Trigonal In2GaTe3 from first principles

The starting structure is that of InTe (Fm-3m), with 1/3 of the In replaced by Ga in one ordered arrangement.

VASP relaxed the cell in r2SCAN, with PBE PAW potentials (Ga_d, In_d, Te), a 450 eV cutoff, Gaussian smearing of 0.1 eV. A copy was also relaxed with PBE (VASP) and the machine-learned potential MACE-MPA-0.

Computing times, on virtual CPUs of a shared server
Method | k-points | One run
r2SCAN (VASP) | 10×10×4 | not given
r2SCAN (GPAW) | 10×10×4 | 1.9 min on 8 CPUs
PBE (VASP) | 10×10×4 | not given
MS2 (GPAW) | 10×10×4 | 4.5 min on 4 CPUs
MACE-MPA-0 | n/a | under 1 s on 1 CPU
One run is the wall time to compute the 6-atom cell from scratch, at fixed geometry with those k-points, plus any analysis of its bands, orbitals and charges, which differs between methods.

The density of states is a broadened average over interpolated bands, and can be 20% or more from the value at the Fermi level itself.

The crystal is trigonal (P-3m1). Its primitive cell in JSON:
{"lattice_angstrom": [[4.3228, 0.0, 0.0], [-2.1614, 3.7437, 0.0], [0.0, 0.0, 10.636]], "species": ["Ga", "In", "In", "Te", "Te", "Te"], "fractional": [[0.0, 0.0, 0.0], [0.6667, 0.3333, 0.6742], [0.3333, 0.6667, 0.3258], [0.0, 0.0, 0.5], [0.6667, 0.3333, 0.161], [0.3333, 0.6667, 0.839]]}

Method | Formation energy (eV/atom) | Bulk modulus (GPa) | Density of states within 0.4 eV of E_F (states/eV per atom)
r2SCAN | −0.333 | n/a | 0.38
PBE | −0.267 | 39 | 0.42
MACE-MPA-0 | −0.299 | 38 | n/a

At 0 K, PBE finds no imaginary vibration at the zone centre.